Relaxed structures: Co3Pt3Ni

The amount of Pd in Co3Pt3Ni was varied, by putting it in place of one Pt atom (next to 3 Ni and 9 Pt) in cells of 28 and 14 atoms. In each cell the atoms and the lattice relaxed.

Pd substituting for Pt (next to 3 Ni and 9 Pt) in Co3Pt3Ni (R3m), 8.33% Pd, spin-polarized, relaxed in PBEsol:
{"group": "R3m", "cell": {"a": 5.288, "c": 44.17}, "sites": [["Co", "3a", 0, 0, 0.502], ["Co", "3a", 0, 0, 0.6418], ["Co", "3a", 0, 0, 0.9328], ["Co", "9b", 0.0006, 0.5003, 0.502], ["Co", "9b", 0.0007, 0.5004, 0.6419], ["Co", "9b", 0.0008, 0.5004, 0.9328], ["Ni", "3a", 0, 0, 0.3519], ["Ni", "9b", 0.0019, 0.501, 0.3517], ["Pd", "3a", 0, 0, 0.0667], ["Pt", "3a", 0, 0, 0.217], ["Pt", "3a", 0, 0, 0.7879], ["Pt", "9b", 0, 0.5, 0.0663], ["Pt", "9b", 0, 0.5, 0.2171], ["Pt", "9b", 0.1667, 0.3334, 0.1214]]}

Pd substituting for Pt (next to 3 Ni and 9 Pt) in Co3Pt3Ni (R3m), 8.33% Pd, spin-polarized, relaxed in r2SCAN:
{"group": "R3m", "cell": {"a": 5.32, "c": 44.575}, "sites": [["Co", "3a", 0, 0, 0.067], ["Co", "3a", 0, 0, 0.358], ["Co", "3a", 0, 0, 0.498], ["Co", "9b", 0.0005, 0.5003, 0.3581], ["Co", "9b", 0.0007, 0.5004, 0.0669], ["Co", "9b", 0.167, 0.3339, 0.8313], ["Ni", "3a", 0, 0, 0.6482], ["Ni", "9b", 0.1674, 0.3348, 0.9818], ["Pd", "3a", 0, 0, 0.9337], ["Pt", "3a", 0, 0, 0.212], ["Pt", "3a", 0, 0, 0.7828], ["Pt", "9b", 0, 0.5, 0.9341], ["Pt", "9b", 0.0001, 0.5, 0.2118], ["Pt", "9b", 0.1667, 0.3333, 0.1161]]}

Pd substituting for Pt (next to 3 Ni and 9 Pt) in Co3Pt3Ni (R3m), 16.7% Pd, spin-polarized, relaxed in PBEsol:
14
Lattice="-2.6449 0 0 1.3225 -2.2906 0 0 1.527 29.3781" pbc="T T T"
Pt 0 -1.527 2.02
Pd -1.322 -0.764 4.405
Ni 0 0 6.514
Co 0 -1.527 8.416
Co -1.322 -0.764 10.29
Pt 0 0 12.449
Co 0 -1.527 14.583
Pt -1.322 -0.764 16.667
Pt 0 0 19.108
Ni -1.322 0.764 21.237
Co -1.322 -0.764 23.143
Co 0 0 25.017
Pt -1.322 0.764 27.177
Co -1.322 -0.764 29.31

Pd substituting for Pt (next to 3 Ni and 9 Pt) in Co3Pt3Ni (R3m), 16.7% Pd, spin-polarized, relaxed in r2SCAN:
14
Lattice="-2.6635 0 0 1.3317 -2.3066 0 0 1.5378 29.6394" pbc="T T T"
Pt 0 -1.538 2.036
Pd -1.332 -0.769 4.459
Ni 0 0 6.577
Co 0 -1.538 8.485
Co -1.332 -0.769 10.366
Pt 0 0 12.553
Co 0 -1.538 14.709
Pt -1.332 -0.769 16.809
Pt 0 0 19.299
Ni -1.332 0.769 21.435
Co -1.332 -0.769 23.349
Co 0 0 25.229
Pt -1.332 0.769 27.418
Co -1.332 -0.769 29.57
